Relaxed structures: LaTaO4

The amount of C in LaTaO4 was varied, by putting it in place of one O atom (site 3 of 4) in cells of 48 and 24 atoms. In each cell the atoms and the lattice relaxed.

C substituting for O (site 3 of 4) in LaTaO4 (P21/c), 3.12% C, spin-polarized, relaxed in HSE06:
48
Lattice="-7.6436 5.5116 -0.0143 7.6828 5.5658 0.0186 1.5352 -5.5363 -7.7644" pbc="T T T"
O -1.045 -1.859 -7.353
O -1.012 3.66 -7.365
La 0.218 -4.048 -7.003
La 0.261 1.468 -6.979
O -5.041 0.051 -6.747
O 2.605 0.068 -6.705
O 2.193 -2.847 -6.507
Ta -3.819 1.472 -6.372
O 2.198 2.695 -6.421
O -2.184 0.421 -6.218
Ta 3.799 1.48 -6.2
O 5.461 0.471 -6.118
O -3.111 3.234 -5.619
O 4.551 3.235 -5.476
Ta -1.483 -1.302 -5.351
Ta -1.462 4.23 -5.357
O 0.133 -0.116 -5.173
O 0.153 5.431 -5.19
O -0.297 2.779 -4.959
O 7.392 2.824 -4.937
La 2.116 -1.305 -4.651
La 2.129 4.281 -4.659
O 3.389 0.905 -4.3
C -4.156 1.022 -4.281
O -1.825 4.58 -3.492
O 5.837 4.651 -3.466
La -0.565 1.253 -3.113
La -0.554 6.791 -3.118
O 1.828 2.742 -2.871
O -5.83 2.707 -2.791
O 1.432 0.105 -2.585
O 1.452 5.658 -2.557
Ta 3.021 1.321 -2.397
O 4.691 2.348 -2.295
O -2.989 2.3 -2.165
Ta 3.014 6.845 -2.198
O -3.869 5.095 -1.656
O 3.764 5.091 -1.55
Ta -2.257 4.041 -1.459
Ta 5.418 4.051 -1.449
O -0.639 2.832 -1.314
O -0.627 8.358 -1.302
O -1.026 5.465 -1.08
O 6.633 5.482 -1.057
La 1.301 4.031 -0.785
La 1.318 9.589 -0.772
O 2.633 1.914 -0.515
O 2.633 7.488 -0.314

C substituting for O (site 3 of 4) in LaTaO4 (P21/c), 3.12% C, spin-polarized, relaxed in PBEsol:
48
Lattice="-7.5834 5.4903 -0.0288 7.6142 5.5331 0.0325 1.5117 -5.51 -7.7335" pbc="T T T"
O -1.06 -1.847 -7.318
O -1.031 3.644 -7.327
La 0.188 -4.029 -6.987
La 0.234 1.462 -6.964
O -5.041 0.055 -6.723
O 2.545 0.067 -6.681
O 2.149 -2.819 -6.49
O 2.158 2.697 -6.415
Ta -3.815 1.477 -6.337
O -2.157 0.44 -6.221
Ta 3.748 1.478 -6.17
O 5.428 0.482 -6.113
O -3.126 3.239 -5.568
Ta -1.473 -1.289 -5.362
O 4.477 3.231 -5.418
Ta -1.45 4.218 -5.367
O 0.146 5.432 -5.152
O 0.128 -0.088 -5.137
O -0.269 2.779 -4.941
O 7.35 2.817 -4.906
La 2.084 -1.303 -4.625
La 2.102 4.255 -4.631
O 3.367 0.881 -4.281
C -4.112 1.011 -4.266
O -1.83 4.564 -3.469
O 5.762 4.632 -3.428
La -0.569 1.253 -3.11
La -0.556 6.764 -3.116
O 1.771 2.711 -2.856
O -5.827 2.678 -2.797
O 1.404 0.075 -2.589
O 1.423 5.596 -2.569
Ta 2.984 1.301 -2.374
O 4.669 2.313 -2.303
O -2.944 2.268 -2.191
Ta 2.973 6.791 -2.187
O -3.876 5.05 -1.625
Ta -2.233 4.023 -1.49
Ta 5.379 4.026 -1.462
O 3.699 5.041 -1.508
O -0.632 2.8 -1.291
O -0.621 8.303 -1.282
O -0.996 5.439 -1.081
O 6.599 5.451 -1.041
La 1.291 4.009 -0.774
La 1.311 9.545 -0.759
O 2.629 1.918 -0.505
O 2.638 7.479 -0.31

C substituting for O (site 3 of 4) in LaTaO4 (P21/c), 3.12% C, spin-polarized, relaxed in r2SCAN:
48
Lattice="-7.6273 5.531 -0.0011 7.6607 5.5775 0.0052 1.5477 -5.5525 -7.7829" pbc="T T T"
O -1.035 -1.85 -7.369
O -1.002 3.684 -7.38
La 0.21 -4.069 -7.028
La 0.257 1.465 -7.006
O -5.033 0.054 -6.743
O 2.598 0.067 -6.719
O 2.189 -2.858 -6.526
Ta -3.811 1.48 -6.368
O 2.197 2.702 -6.447
O -2.167 0.426 -6.228
Ta 3.794 1.484 -6.218
O 5.464 0.474 -6.14
O -3.101 3.254 -5.636
O 4.544 3.247 -5.498
Ta -1.466 -1.3 -5.361
Ta -1.446 4.248 -5.368
O 0.148 -0.107 -5.178
O 0.166 5.454 -5.193
O -0.272 2.796 -4.975
O 7.395 2.837 -4.966
La 2.127 -1.315 -4.655
La 2.139 4.281 -4.662
O 3.397 0.915 -4.312
C -4.126 1.033 -4.275
O -1.827 4.581 -3.499
O 5.819 4.654 -3.485
La -0.568 1.27 -3.126
La -0.559 6.822 -3.133
O 1.809 2.739 -2.873
O -5.83 2.708 -2.785
O 1.426 0.097 -2.6
O 1.443 5.664 -2.572
Ta 3.011 1.319 -2.402
O 4.686 2.349 -2.308
O -2.973 2.3 -2.16
Ta 3.002 6.856 -2.21
O -3.867 5.101 -1.656
O 3.751 5.098 -1.562
Ta -2.245 4.053 -1.461
Ta 5.413 4.059 -1.464
O -0.628 2.84 -1.307
O -0.618 8.382 -1.299
O -1.013 5.481 -1.089
O 6.63 5.495 -1.078
La 1.314 4.046 -0.776
La 1.331 9.623 -0.765
O 2.637 1.905 -0.515
O 2.638 7.5 -0.316

C substituting for O (site 3 of 4) in LaTaO4 (P21/c), 6.25% C, spin-polarized, relaxed in HSE06:
24
Lattice="-0.0326 -5.5184 -0.0044 -7.6262 -0.0452 -0.0038 1.5613 0.0027 -7.9004" pbc="T T T"
O -0.998 -1.88 -7.486
La 0.241 -4.084 -7.107
O -5.044 -5.483 -6.865
O -5.453 -2.868 -6.616
Ta -3.827 -4.07 -6.46
O -2.187 -5.109 -6.322
O -3.103 -2.313 -5.679
Ta -1.472 -1.299 -5.399
O 0.158 -0.119 -5.262
O -0.289 -2.755 -5.056
La -5.525 -1.389 -4.757
C -4.179 -4.52 -4.37
O -1.832 -0.939 -3.566
La -0.606 -4.257 -3.167
O -5.868 -2.833 -2.874
O -6.233 -5.449 -2.626
Ta -4.684 -4.252 -2.307
O -2.998 -3.21 -2.27
O -3.891 -0.458 -1.597
Ta -2.273 -1.533 -1.422
O -0.666 -2.734 -1.323
O -1.037 -0.095 -1.113
La -6.381 -1.525 -0.814
O -5.023 -3.557 -0.445

C substituting for O (site 3 of 4) in LaTaO4 (P21/c), 6.25% C, spin-polarized, relaxed in PBEsol:
24
Lattice="-0.0291 -5.4929 -0.0037 -7.5631 -0.0404 -0.0283 1.5229 0.003 -7.8486" pbc="T T T"
O -1.022 -1.863 -7.427
La 0.2 -4.061 -7.075
O -5.05 -5.456 -6.836
O -5.44 -2.837 -6.612
Ta -3.828 -4.041 -6.428
O -2.167 -5.071 -6.319
O -3.124 -2.284 -5.623
Ta -1.474 -1.283 -5.386
O 0.14 -0.086 -5.209
O -0.272 -2.727 -5.026
La -5.497 -1.372 -4.739
C -4.129 -4.5 -4.354
O -1.848 -0.93 -3.526
La -0.61 -4.233 -3.159
O -5.86 -2.838 -2.878
O -6.19 -5.455 -2.662
Ta -4.653 -4.249 -2.31
O -2.945 -3.219 -2.293
O -3.897 -0.479 -1.567
Ta -2.25 -1.527 -1.444
O -0.654 -2.74 -1.296
O -1.006 -0.094 -1.113
La -6.319 -1.515 -0.825
O -4.936 -3.503 -0.458

C substituting for O (site 3 of 4) in LaTaO4 (P21/c), 6.25% C, spin-polarized, relaxed in r2SCAN:
24
Lattice="-0.0303 -5.5336 -0.004 -7.61 -0.0422 0.0078 1.57 0.0026 -7.9128" pbc="T T T"
O -0.985 -1.868 -7.494
La 0.232 -4.102 -7.128
O -5.036 -5.497 -6.857
O -5.439 -2.875 -6.62
Ta -3.818 -4.078 -6.456
O -2.169 -5.12 -6.33
O -3.093 -2.31 -5.69
Ta -1.456 -1.298 -5.407
O 0.169 -0.11 -5.26
O -0.267 -2.755 -5.068
La -5.497 -1.391 -4.744
C -4.145 -4.523 -4.362
O -1.832 -0.953 -3.566
La -0.61 -4.257 -3.179
O -5.866 -2.848 -2.865
O -6.219 -5.471 -2.632
Ta -4.674 -4.269 -2.303
O -2.981 -3.223 -2.265
O -3.887 -0.467 -1.593
Ta -2.259 -1.535 -1.426
O -0.652 -2.741 -1.316
O -1.022 -0.092 -1.122
La -6.346 -1.522 -0.794
O -4.993 -3.572 -0.433
